Relaxed structures: Ba3LaS4

Films of Ba3LaS4 were cut with (010) or (110) faces. Each has the bulk's composition, and bare surfaces. Indices refer to the conventional cell of the ordered crystal (P2/c). On the cubic axes of the simpler crystal in which Ba and La aren't told apart, (010) is of the type {110} and (110) is of the type {210}. The in-plane lattice was held at the bulk's, and all atoms relaxed.

Ba3LaS4 (P2/c), relaxed in PBEsol:
{"group": "P2/c", "cell": {"a": 7.587, "b": 8.738, "c": 7.528, "beta": 109.53}, "sites": [["Ba", "2e", 0, 0.1235, 0.25], ["Ba", "2e", 0, 0.3754, 0.75], ["Ba", "2f", 0.5, 0.3757, 0.25], ["La", "2f", 0.5, 0.1231, 0.75], ["S", "4g", 0.2603, 0.3609, 0.5131], ["S", "4g", 0.271, 0.1153, 0.9984]]}

The (010) surface of Ba3LaS4 (P2/c), 8.7 Å film, relaxed in r2SCAN:
16
Lattice="7.6407 0.0027 0 -2.5767 7.257 0 0 0 19.5628" pbc="T T F"
S 3.286 1.943 6.645
Ba 0.622 3.629 6.57
S 5.598 5.318 6.645
Ba 5.731 0.002 6.651
Ba 1.91 0.001 8.616
La 4.442 3.631 8.633
S 6.934 1.948 8.698
S 1.95 5.313 8.698
Ba 5.731 0.002 10.947
S 3.114 1.947 10.865
La 0.622 3.629 10.93
S -1.87 5.312 10.865
Ba 1.91 0.001 12.911
S -0.534 1.942 12.917
S 1.778 5.316 12.917
Ba 4.442 3.631 12.993

The (010) surface of Ba3LaS4 (P2/c), 8.7 Å film, relaxed in PBEsol:
16
Lattice="7.5283 0.0026 0 -2.5388 7.15 0 0 0 19.5628" pbc="T T F"
Ba 0.613 3.576 6.612
Ba 5.646 0.002 6.699
S 3.235 1.914 6.692
S 5.519 5.24 6.692
Ba 1.882 0.001 8.642
S 6.838 1.919 8.706
La 4.377 3.577 8.661
S 1.916 5.235 8.706
Ba 5.646 0.002 10.921
S 3.073 1.918 10.857
La 0.613 3.576 10.902
S -1.848 5.233 10.857
Ba 1.882 0.001 12.864
S -0.529 1.912 12.87
S 1.755 5.239 12.87
Ba 4.377 3.577 12.951

The (110) surface of Ba3LaS4 (P2/c), 11.1 Å film, relaxed in r2SCAN:
32
Lattice="7.6407 0.0017 0 -2.5767 11.4603 0 0 0 22.9531" pbc="T T F"
S -0.501 3.633 6.546
Ba 5.968 0.754 6.635
Ba 0.72 6.529 6.586
S 2.085 9.37 6.841
S 3.197 5.645 7.971
S -1.874 10.974 8.042
Ba 1.86 2.634 8.125
La 4.322 8.348 8.269
S 4.442 1.264 9.222
S -0.687 7.3 9.201
Ba 5.716 4.311 9.277
La 0.611 9.992 9.324
S 3.093 8.913 10.711
Ba 7.01 0.288 10.838
Ba 1.879 6.022 10.819
S 0.555 3.185 10.917
S -0.552 10.535 12.036
Ba 3.211 1.974 12.115
Ba 5.765 7.7 12.134
S 4.551 4.809 12.242
La -0.608 3.728 13.629
S 5.778 0.998 13.731
Ba 1.928 9.411 13.676
S 0.69 6.421 13.752
La 3.322 5.374 14.684
Ba -1.857 11.086 14.828
S 1.877 2.746 14.911
S 4.446 8.077 14.982
S 5.558 4.352 16.112
Ba 4.252 1.508 16.318
Ba -0.717 7.191 16.367
S 0.504 10.087 16.407

The (110) surface of Ba3LaS4 (P2/c), 11.1 Å film, relaxed in PBEsol:
32
Lattice="7.5283 0.0017 0 -2.5388 11.2905 0 0 0 22.9531" pbc="T T F"
S -0.5 3.585 6.623
Ba 5.876 0.745 6.703
Ba 0.703 6.435 6.654
S 2.052 9.231 6.91
S 3.146 5.563 8.019
S -1.849 10.814 8.092
Ba 1.831 2.596 8.179
La 4.267 8.222 8.309
S -0.671 7.187 9.234
S 4.382 1.242 9.253
Ba 5.628 4.244 9.316
La 0.605 9.846 9.361
S 3.048 8.781 10.721
Ba 1.85 5.933 10.829
Ba 6.906 0.284 10.851
S 0.545 3.139 10.926
S -0.542 10.378 12.028
Ba 3.164 1.944 12.102
Ba 5.681 7.586 12.124
S 4.483 4.738 12.232
La -0.602 3.671 13.592
Ba 1.904 9.274 13.637
S 5.688 0.986 13.7
S 0.674 6.329 13.719
La 3.264 5.296 14.644
Ba -1.828 10.921 14.774
S 1.852 2.703 14.861
S 4.385 7.955 14.934
S 5.479 4.288 16.043
Ba 4.194 1.483 16.25
Ba -0.7 7.081 16.299
S 0.503 9.932 16.33
